Relaxed structures: Ge2Bi2Te5

A uniaxial stress strained Ge2Bi2Te5 along [100]. Positive strain is tensile. Indices refer to the conventional cell of the ordered crystal (Cm). The atoms and the rest of the lattice relaxed, so that the only stress is the imposed one.

Ge2Bi2Te5 (Cm), unstable to distortion according to a learned potential, relaxed in r2SCAN (VASP):
{"group": "Cm", "cell": {"a": 13.778, "b": 6.174, "c": 9.723, "beta": 133.33}, "sites": [["Bi", "2a", 0.1758, 0.5, 0.7817], ["Bi", "2a", 0.312, 0, 0.2065], ["Ge", "2a", 0.0734, 0, 0.3531], ["Ge", "2a", 0.4842, 0, 0.9722], ["Te", "2a", 0.0077, 0, 0.0177], ["Te", "2a", 0.1058, 0.5, 0.4055], ["Te", "2a", 0.2235, 0, 0.8206], ["Te", "2a", 0.3154, 0.5, 0.2205], ["Te", "2a", 0.4023, 0, 0.6223]]}

Ge2Bi2Te5 (Cm), +0.75% uniaxial strain along [100], relaxed in r2SCAN (VASP):
{"group": "Cm", "cell": {"a": 13.875, "b": 6.172, "c": 9.755, "beta": 133.66}, "sites": [["Bi", "2a", 0.1754, 0.5, 0.782], ["Bi", "2a", 0.3115, 0, 0.2056], ["Ge", "2a", 0.0733, 0, 0.3531], ["Ge", "2a", 0.4843, 0, 0.9723], ["Te", "2a", 0.0075, 0, 0.0178], ["Te", "2a", 0.1043, 0.5, 0.4052], ["Te", "2a", 0.2244, 0, 0.8204], ["Te", "2a", 0.3163, 0.5, 0.2212], ["Te", "2a", 0.4029, 0, 0.6223]]}

Ge2Bi2Te5 (Cm), +0.75% uniaxial strain along [100], relaxed in PBEsol (GPAW):
{"group": "Cm", "cell": {"a": 13.573, "b": 6.084, "c": 9.587, "beta": 134.7}, "sites": [["Bi", "2a", 0.1812, 0.5, 0.5698], ["Bi", "2a", 0.3147, 0, 0.4206], ["Ge", "2a", 0.0846, 0, 0.805], ["Ge", "2a", 0.4889, 0, 0.9945], ["Te", "2a", 0.0016, 0, 0.9958], ["Te", "2a", 0.1114, 0.5, 0.8184], ["Te", "2a", 0.2137, 0, 0.6233], ["Te", "2a", 0.3121, 0.5, 0.3994], ["Te", "2a", 0.3919, 0, 0.1732]]}

Ge2Bi2Te5 (Cm), +1.5% uniaxial strain along [100], relaxed in r2SCAN (VASP):
{"group": "Cm", "cell": {"a": 13.978, "b": 6.17, "c": 9.789, "beta": 134.0}, "sites": [["Bi", "2a", 0.1749, 0.5, 0.7823], ["Bi", "2a", 0.311, 0, 0.2047], ["Ge", "2a", 0.073, 0, 0.3529], ["Ge", "2a", 0.4843, 0, 0.9724], ["Te", "2a", 0.0074, 0, 0.018], ["Te", "2a", 0.1028, 0.5, 0.4051], ["Te", "2a", 0.2255, 0, 0.8203], ["Te", "2a", 0.3175, 0.5, 0.2219], ["Te", "2a", 0.4036, 0, 0.6225]]}

Ge2Bi2Te5 (Cm), +1.5% uniaxial strain along [100], relaxed in PBEsol (GPAW):
{"group": "Cm", "cell": {"a": 13.534, "b": 6.082, "c": 9.628, "beta": 134.51}, "sites": [["Bi", "2a", 0.1807, 0.5, 0.5687], ["Bi", "2a", 0.3137, 0, 0.4202], ["Ge", "2a", 0.0848, 0, 0.8052], ["Ge", "2a", 0.4895, 0, 0.9954], ["Te", "2a", 0.0012, 0, 0.9948], ["Te", "2a", 0.11, 0.5, 0.8155], ["Te", "2a", 0.215, 0, 0.6258], ["Te", "2a", 0.3132, 0.5, 0.4007], ["Te", "2a", 0.392, 0, 0.1737]]}

Ge2Bi2Te5 (Cm), +2.25% uniaxial strain along [100], relaxed in r2SCAN (VASP):
{"group": "Cm", "cell": {"a": 14.063, "b": 6.168, "c": 9.821, "beta": 134.22}, "sites": [["Bi", "2a", 0.1746, 0.5, 0.5667], ["Bi", "2a", 0.3105, 0, 0.4171], ["Ge", "2a", 0.0726, 0, 0.7924], ["Ge", "2a", 0.4842, 0, 0.996], ["Te", "2a", 0.0074, 0, 0.9966], ["Te", "2a", 0.1011, 0.5, 0.7977], ["Te", "2a", 0.2265, 0, 0.6328], ["Te", "2a", 0.3185, 0.5, 0.4145], ["Te", "2a", 0.4046, 0, 0.1864]]}

Ge2Bi2Te5 (Cm), +2.25% uniaxial strain along [100], relaxed in PBEsol (GPAW):
{"group": "Cm", "cell": {"a": 13.497, "b": 6.079, "c": 9.658, "beta": 134.27}, "sites": [["Bi", "2a", 0.1125, 0, 0.4324], ["Bi", "2a", 0.3929, 0.5, 0.5802], ["Ge", "2a", 0.2797, 0, 0.1947], ["Ge", "2a", 0.4936, 0, 0.0035], ["Te", "2a", 0.0069, 0, 0.0062], ["Te", "2a", 0.088, 0.5, 0.3716], ["Te", "2a", 0.218, 0, 0.8258], ["Te", "2a", 0.2961, 0.5, 0.1875], ["Te", "2a", 0.4123, 0, 0.598]]}

Ge2Bi2Te5 (Cm), +2.25% uniaxial strain along [100], other dimensions held, relaxed in r2SCAN (VASP):
{"group": "Cm", "cell": {"a": 14.082, "b": 6.173, "c": 9.829, "beta": 133.99}, "sites": [["Bi", "2a", 0.1744, 0.5, 0.7816], ["Bi", "2a", 0.3104, 0, 0.2039], ["Ge", "2a", 0.0712, 0, 0.3517], ["Ge", "2a", 0.4844, 0, 0.972], ["Te", "2a", 0.0082, 0, 0.0195], ["Te", "2a", 0.1003, 0.5, 0.4042], ["Te", "2a", 0.2278, 0, 0.8222], ["Te", "2a", 0.3177, 0.5, 0.2209], ["Te", "2a", 0.4056, 0, 0.6241]]}

Ge2Bi2Te5 (Cm), +2.25% uniaxial strain along [100], other dimensions held, relaxed in PBEsol (GPAW):
{"group": "Cm", "cell": {"a": 13.614, "b": 6.087, "c": 9.655, "beta": 134.25}, "sites": [["Bi", "2a", 0.1783, 0.5, 0.5669], ["Bi", "2a", 0.3118, 0, 0.4176], ["Ge", "2a", 0.0826, 0, 0.8022], ["Ge", "2a", 0.4899, 0, 0.9962], ["Te", "2a", 0.0023, 0, 0.9952], ["Te", "2a", 0.1067, 0.5, 0.8104], ["Te", "2a", 0.2193, 0, 0.6309], ["Te", "2a", 0.3149, 0.5, 0.4043], ["Te", "2a", 0.3942, 0, 0.1762]]}
